Relaxed structures: Ag2Te

The crystal structure of Ag2Te was changed from P21/c to Cmce or I4/mmm. The composition was held, and the atoms and the lattice relaxed within each structure's symmetry.

Ag2Te (Cmce), unstable to distortion according to a learned potential, relaxed in PBEsol (VASP):
{"group": "Cmce", "cell": {"a": 4.94, "b": 7.426, "c": 7.419}, "sites": [["Ag", "8f", 0, 0.1441, 0.6407], ["Te", "4a", 0, 0, 0]]}

Ag2Te (I4/mmm), unstable to distortion according to a learned potential, relaxed in PBEsol (VASP):
{"group": "I4/mmm", "cell": {"a": 4.804, "c": 6.162}, "sites": [["Ag", "4d", 0, 0.5, 0.25], ["Te", "2a", 0, 0, 0]]}
